Relaxed structures: FeSi

In FeSi, one Fe atom in 32 was replaced by Sc, Zr or Rh. All runs used one cell of 64 atoms, in which the atoms and the lattice relaxed.

FeSi (P213), relaxed in PBEsol0:
{"group": "P2_13", "cell": {"a": 4.351}, "sites": [["Fe", "4a", 0.1362, 0.8638, 0.3638], ["Si", "4a", 0.1589, 0.6589, 0.8411]]}

Sc substituting for Fe in FeSi (P213), 1 in 32, spin-polarized, relaxed in r2SCAN (doubtful: the cells may be in different spin or electronic states, so their differences needn't come from the stated change):
{"group": "R3", "cell": {"a": 12.593, "c": 15.49}, "sites": [["Fe", "3a", 0, 0, 0.5541], ["Fe", "9b", 0.0413, 0.8375, 0.6485], ["Fe", "9b", 0.0419, 0.3382, 0.6477], ["Fe", "9b", 0.0483, 0.8481, 0.1498], ["Fe", "9b", 0.0513, 0.3513, 0.1497], ["Fe", "9b", 0.1283, 0.1218, 0.3173], ["Fe", "9b", 0.1308, 0.1173, 0.8133], ["Fe", "9b", 0.1568, 0.7078, 0.1467], ["Fe", "9b", 0.164, 0.7047, 0.6466], ["Fe", "9b", 0.1657, 0.3334, 0.3936], ["Fe", "9b", 0.1681, 0.831, 0.8879], ["Sc", "3a", 0, 0, 0.0444], ["Si", "3a", 0, 0, 0.2056], ["Si", "3a", 0, 0, 0.6997], ["Si", "9b", 0.0026, 0.5048, 0.2063], ["Si", "9b", 0.0091, 0.5047, 0.7021], ["Si", "9b", 0.016, 0.6305, 0.4324], ["Si", "9b", 0.0206, 0.1317, 0.4349], ["Si", "9b", 0.0221, 0.1503, 0.9224], ["Si", "9b", 0.0234, 0.6369, 0.9316], ["Si", "9b", 0.029, 0.2162, 0.2662], ["Si", "9b", 0.0379, 0.2217, 0.7639], ["Si", "9b", 0.1809, 0.4581, 0.7718], ["Si", "9b", 0.1894, 0.4739, 0.2663]]}

Sc substituting for Fe in FeSi (P213), 1 in 32, spin-polarized, relaxed in PBEsol (doubtful):
{"group": "R3", "cell": {"a": 12.494, "c": 15.399}, "sites": [["Fe", "3a", 0, 0, 0.5568], ["Fe", "9b", 0.0005, 0.5007, 0.0572], ["Fe", "9b", 0.045, 0.8409, 0.6479], ["Fe", "9b", 0.0454, 0.3409, 0.6482], ["Fe", "9b", 0.0465, 0.3443, 0.1492], ["Fe", "9b", 0.0472, 0.8453, 0.1504], ["Fe", "9b", 0.1298, 0.1224, 0.3168], ["Fe", "9b", 0.1304, 0.1222, 0.8119], ["Fe", "9b", 0.1589, 0.7046, 0.1481], ["Fe", "9b", 0.1632, 0.704, 0.6464], ["Fe", "9b", 0.1655, 0.83, 0.8906], ["Sc", "3a", 0, 0, 0.0473], ["Si", "3a", 0, 0, 0.2097], ["Si", "3a", 0, 0, 0.7034], ["Si", "9b", 0.0017, 0.5023, 0.2047], ["Si", "9b", 0.0041, 0.5018, 0.706], ["Si", "9b", 0.0201, 0.637, 0.431], ["Si", "9b", 0.0218, 0.6345, 0.9326], ["Si", "9b", 0.0219, 0.1454, 0.9216], ["Si", "9b", 0.0226, 0.1361, 0.4327], ["Si", "9b", 0.0291, 0.2184, 0.7627], ["Si", "9b", 0.0299, 0.2194, 0.2667], ["Si", "9b", 0.1832, 0.4567, 0.7711], ["Si", "9b", 0.1893, 0.4696, 0.265]]}

Zr substituting for Fe in FeSi (P213), 1 in 32, spin-polarized, relaxed in r2SCAN (doubtful: the cells may be in different spin or electronic states, so their differences needn't come from the stated change):
{"group": "R3", "cell": {"a": 12.617, "c": 15.508}, "sites": [["Fe", "3a", 0, 0, 0.5532], ["Fe", "9b", 0.0403, 0.3382, 0.6497], ["Fe", "9b", 0.0442, 0.8393, 0.6481], ["Fe", "9b", 0.0471, 0.8472, 0.1485], ["Fe", "9b", 0.0524, 0.3513, 0.1495], ["Fe", "9b", 0.1298, 0.1231, 0.318], ["Fe", "9b", 0.133, 0.1168, 0.8141], ["Fe", "9b", 0.1578, 0.7077, 0.1464], ["Fe", "9b", 0.1645, 0.8303, 0.3945], ["Fe", "9b", 0.1645, 0.7044, 0.6455], ["Fe", "9b", 0.1679, 0.8298, 0.8881], ["Si", "3a", 0, 0, 0.209], ["Si", "3a", 0, 0, 0.6999], ["Si", "9b", 0.0049, 0.5016, 0.2068], ["Si", "9b", 0.0087, 0.5044, 0.7022], ["Si", "9b", 0.0159, 0.6302, 0.4311], ["Si", "9b", 0.0196, 0.1321, 0.4338], ["Si", "9b", 0.0212, 0.1544, 0.9212], ["Si", "9b", 0.0223, 0.6357, 0.9307], ["Si", "9b", 0.0309, 0.2176, 0.2653], ["Si", "9b", 0.0383, 0.2217, 0.7642], ["Si", "9b", 0.1787, 0.4559, 0.772], ["Si", "9b", 0.1899, 0.4726, 0.268], ["Zr", "3a", 0, 0, 0.0443]]}

Zr substituting for Fe in FeSi (P213), 1 in 32, spin-polarized, relaxed in PBEsol (doubtful):
{"group": "R3", "cell": {"a": 12.515, "c": 15.42}, "sites": [["Fe", "3a", 0, 0, 0.5569], ["Fe", "9b", 0.0005, 0.5008, 0.0571], ["Fe", "9b", 0.045, 0.8406, 0.648], ["Fe", "9b", 0.0451, 0.3408, 0.6482], ["Fe", "9b", 0.0465, 0.3453, 0.1493], ["Fe", "9b", 0.0471, 0.8453, 0.1502], ["Fe", "9b", 0.1299, 0.1229, 0.3173], ["Fe", "9b", 0.1308, 0.1222, 0.8116], ["Fe", "9b", 0.1589, 0.7045, 0.1483], ["Fe", "9b", 0.1639, 0.7037, 0.6467], ["Fe", "9b", 0.1651, 0.8291, 0.8908], ["Si", "3a", 0, 0, 0.2122], ["Si", "3a", 0, 0, 0.7033], ["Si", "9b", 0.0022, 0.5028, 0.2046], ["Si", "9b", 0.0035, 0.5011, 0.7061], ["Si", "9b", 0.0203, 0.6378, 0.4312], ["Si", "9b", 0.0216, 0.1474, 0.9196], ["Si", "9b", 0.0217, 0.6339, 0.9328], ["Si", "9b", 0.0227, 0.1362, 0.433], ["Si", "9b", 0.0285, 0.2175, 0.7619], ["Si", "9b", 0.0297, 0.2193, 0.2667], ["Si", "9b", 0.1809, 0.4529, 0.7716], ["Si", "9b", 0.1894, 0.4698, 0.2651], ["Zr", "3a", 0, 0, 0.0477]]}

Rh substituting for Fe in FeSi (P213), 1 in 32, spin-polarized, relaxed in r2SCAN (doubtful: the cells may be in different spin or electronic states, so their differences needn't come from the stated change):
{"group": "R3", "cell": {"a": 12.555, "c": 15.523}, "sites": [["Fe", "3a", 0, 0, 0.5503], ["Fe", "9b", 0.0006, 0.4998, 0.0589], ["Fe", "9b", 0.0464, 0.3374, 0.1501], ["Fe", "9b", 0.0466, 0.3447, 0.6475], ["Fe", "9b", 0.0466, 0.8455, 0.6477], ["Fe", "9b", 0.047, 0.8352, 0.1503], ["Fe", "9b", 0.1249, 0.1193, 0.8155], ["Fe", "9b", 0.1328, 0.1203, 0.316], ["Fe", "9b", 0.1536, 0.7001, 0.6466], ["Fe", "9b", 0.1629, 0.71, 0.1499], ["Fe", "9b", 0.1671, 0.8324, 0.8834], ["Rh", "3a", 0, 0, 0.0599], ["Si", "3a", 0, 0, 0.2108], ["Si", "3a", 0, 0, 0.6978], ["Si", "9b", 0.0003, 0.4992, 0.6979], ["Si", "9b", 0.0011, 0.5011, 0.2048], ["Si", "9b", 0.019, 0.1382, 0.9319], ["Si", "9b", 0.0198, 0.6346, 0.9375], ["Si", "9b", 0.0224, 0.1362, 0.4297], ["Si", "9b", 0.0242, 0.6375, 0.4293], ["Si", "9b", 0.0296, 0.2173, 0.7619], ["Si", "9b", 0.0319, 0.2179, 0.2706], ["Si", "9b", 0.1856, 0.4605, 0.7611], ["Si", "9b", 0.1868, 0.4685, 0.2698]]}

Rh substituting for Fe in FeSi (P213), 1 in 32, spin-polarized, relaxed in PBEsol (doubtful):
{"group": "R3", "cell": {"a": 12.48, "c": 15.303}, "sites": [["Fe", "3a", 0, 0, 0.5565], ["Fe", "9b", 0.0002, 0.5001, 0.0567], ["Fe", "9b", 0.0452, 0.3408, 0.6477], ["Fe", "9b", 0.0453, 0.8414, 0.648], ["Fe", "9b", 0.0458, 0.3418, 0.1479], ["Fe", "9b", 0.046, 0.8401, 0.1492], ["Fe", "9b", 0.129, 0.1211, 0.8139], ["Fe", "9b", 0.1294, 0.1215, 0.3154], ["Fe", "9b", 0.1574, 0.7046, 0.6465], ["Fe", "9b", 0.159, 0.7044, 0.1478], ["Fe", "9b", 0.1666, 0.3336, 0.89], ["Rh", "3a", 0, 0, 0.0565], ["Si", "3a", 0, 0, 0.2089], ["Si", "3a", 0, 0, 0.704], ["Si", "9b", 0.0006, 0.5004, 0.7049], ["Si", "9b", 0.0012, 0.5008, 0.2043], ["Si", "9b", 0.0221, 0.1387, 0.929], ["Si", "9b", 0.0223, 0.6365, 0.9322], ["Si", "9b", 0.0226, 0.1362, 0.4322], ["Si", "9b", 0.0228, 0.6372, 0.4318], ["Si", "9b", 0.0295, 0.2186, 0.7645], ["Si", "9b", 0.0306, 0.2197, 0.2652], ["Si", "9b", 0.1867, 0.4622, 0.7656], ["Si", "9b", 0.1897, 0.4699, 0.2651]]}
